Relaxed structures: Sc3PdNi2

In Sc3PdNi2, one Ni atom in 8 was replaced by Fe or Co. All runs used one cell of 24 atoms, in which the atoms and the lattice relaxed.

Sc3PdNi2 (P4/mmm), relaxed in HSE06:
{"group": "P4/mmm", "cell": {"a": 3.203, "c": 9.63}, "sites": [["Ni", "2h", 0.5, 0.5, 0.1628], ["Pd", "1d", 0.5, 0.5, 0.5], ["Sc", "1a", 0, 0, 0], ["Sc", "2g", 0, 0, 0.3212]]}

Fe substituting for Ni in Sc3PdNi2 (P4/mmm), 1 in 8, relaxed in r2SCAN:
{"group": "I4mm", "cell": {"a": 6.354, "c": 19.349}, "sites": [["Fe", "2a", 0, 0, 0.332], ["Ni", "2a", 0, 0, 0.1712], ["Ni", "2a", 0, 0, 0.6662], ["Ni", "2a", 0, 0, 0.8311], ["Ni", "4b", 0, 0.5, 0.1681], ["Ni", "4b", 0, 0.5, 0.3311], ["Pd", "2a", 0, 0, 0.0013], ["Pd", "2a", 0, 0, 0.499], ["Pd", "4b", 0, 0.5, 0.0005], ["Sc", "8c", 0.2487, 0.2487, 0.2503], ["Sc", "8c", 0.2489, 0.2489, 0.4104], ["Sc", "8c", 0.25, 0.25, 0.0893]]}

Fe substituting for Ni in Sc3PdNi2 (P4/mmm), 1 in 8, relaxed in PBEsol:
{"group": "I4mm", "cell": {"a": 6.304, "c": 19.174}, "sites": [["Fe", "2a", 0, 0, 0.3324], ["Ni", "2a", 0, 0, 0.1706], ["Ni", "2a", 0, 0, 0.6666], ["Ni", "2a", 0, 0, 0.831], ["Ni", "4b", 0, 0.5, 0.1682], ["Ni", "4b", 0, 0.5, 0.3309], ["Pd", "2a", 0, 0, 0.0008], ["Pd", "2a", 0, 0, 0.4995], ["Pd", "4b", 0, 0.5, 0.0004], ["Sc", "8c", 0.2482, 0.2482, 0.4102], ["Sc", "8c", 0.2483, 0.2483, 0.2505], ["Sc", "8c", 0.2499, 0.2499, 0.0892]]}

Fe substituting for Ni in Sc3PdNi2 (P4/mmm), 1 in 8, relaxed in r2SCAN+rVV10:
{"group": "I4mm", "cell": {"a": 6.331, "c": 19.282}, "sites": [["Fe", "2a", 0, 0, 0.332], ["Ni", "2a", 0, 0, 0.1711], ["Ni", "2a", 0, 0, 0.6663], ["Ni", "2a", 0, 0, 0.8311], ["Ni", "4b", 0, 0.5, 0.1681], ["Ni", "4b", 0, 0.5, 0.3311], ["Pd", "2a", 0, 0, 0.0012], ["Pd", "2a", 0, 0, 0.4991], ["Pd", "4b", 0, 0.5, 0.0005], ["Sc", "8c", 0.2488, 0.2488, 0.2503], ["Sc", "8c", 0.2489, 0.2489, 0.4104], ["Sc", "8c", 0.25, 0.25, 0.0893]]}

Fe substituting for Ni in Sc3PdNi2 (P4/mmm), 1 in 8, relaxed in HSE06:
{"group": "I4mm", "cell": {"a": 6.367, "c": 19.419}, "sites": [["Fe", "2a", 0, 0, 0.3318], ["Ni", "2a", 0, 0, 0.1729], ["Ni", "2a", 0, 0, 0.6648], ["Ni", "2a", 0, 0, 0.8309], ["Ni", "4b", 0, 0.5, 0.1673], ["Ni", "4b", 0, 0.5, 0.3314], ["Pd", "2a", 0, 0, 0.0033], ["Pd", "2a", 0, 0, 0.4967], ["Pd", "4b", 0, 0.5, 0.001], ["Sc", "8c", 0.2492, 0.2492, 0.25], ["Sc", "8c", 0.2494, 0.2494, 0.5894], ["Sc", "8c", 0.2499, 0.2499, 0.4106]]}

Co substituting for Ni in Sc3PdNi2 (P4/mmm), 1 in 8, relaxed in r2SCAN:
{"group": "I4mm", "cell": {"a": 6.364, "c": 19.295}, "sites": [["Co", "2a", 0, 0, 0.3322], ["Ni", "2a", 0, 0, 0.1706], ["Ni", "2a", 0, 0, 0.6672], ["Ni", "2a", 0, 0, 0.8311], ["Ni", "4b", 0, 0.5, 0.1687], ["Ni", "4b", 0, 0.5, 0.331], ["Pd", "2a", 0, 0, 0.0004], ["Pd", "2a", 0, 0, 0.4992], ["Pd", "4b", 0, 0.5, 0], ["Sc", "8c", 0.2492, 0.2492, 0.4103], ["Sc", "8c", 0.2493, 0.2493, 0.2501], ["Sc", "8c", 0.25, 0.25, 0.5895]]}

Co substituting for Ni in Sc3PdNi2 (P4/mmm), 1 in 8, relaxed in PBEsol:
{"group": "I4mm", "cell": {"a": 6.312, "c": 19.144}, "sites": [["Co", "2a", 0, 0, 0.3325], ["Ni", "2a", 0, 0, 0.17], ["Ni", "2a", 0, 0, 0.6676], ["Ni", "2a", 0, 0, 0.8311], ["Ni", "4b", 0, 0.5, 0.1687], ["Ni", "4b", 0, 0.5, 0.331], ["Pd", "2a", 0, 0, 0.0002], ["Pd", "2a", 0, 0, 0.4996], ["Pd", "4b", 0, 0.5, 0.5], ["Sc", "8c", 0.2489, 0.2489, 0.4103], ["Sc", "8c", 0.2491, 0.2491, 0.2502], ["Sc", "8c", 0.2499, 0.2499, 0.5894]]}

Co substituting for Ni in Sc3PdNi2 (P4/mmm), 1 in 8, relaxed in r2SCAN+rVV10:
{"group": "I4mm", "cell": {"a": 6.341, "c": 19.227}, "sites": [["Co", "2a", 0, 0, 0.3322], ["Ni", "2a", 0, 0, 0.1705], ["Ni", "2a", 0, 0, 0.6673], ["Ni", "2a", 0, 0, 0.8311], ["Ni", "4b", 0, 0.5, 0.1687], ["Ni", "4b", 0, 0.5, 0.331], ["Pd", "2a", 0, 0, 0.0004], ["Pd", "2a", 0, 0, 0.4992], ["Pd", "4b", 0, 0.5, 0], ["Sc", "8c", 0.2492, 0.2492, 0.4104], ["Sc", "8c", 0.2493, 0.2493, 0.2501], ["Sc", "8c", 0.2499, 0.2499, 0.5895]]}

Co substituting for Ni in Sc3PdNi2 (P4/mmm), 1 in 8, relaxed in HSE06:
{"group": "I4mm", "cell": {"a": 6.383, "c": 19.31}, "sites": [["Co", "2a", 0, 0, 0.332], ["Ni", "2a", 0, 0, 0.1724], ["Ni", "2a", 0, 0, 0.6652], ["Ni", "2a", 0, 0, 0.8313], ["Ni", "4b", 0, 0.5, 0.1684], ["Ni", "4b", 0, 0.5, 0.3314], ["Pd", "2a", 0, 0, 0.002], ["Pd", "2a", 0, 0, 0.4975], ["Pd", "4b", 0, 0.5, 0], ["Sc", "8c", 0.2495, 0.2495, 0.2499], ["Sc", "8c", 0.2495, 0.2495, 0.4104], ["Sc", "8c", 0.2495, 0.2495, 0.5896]]}
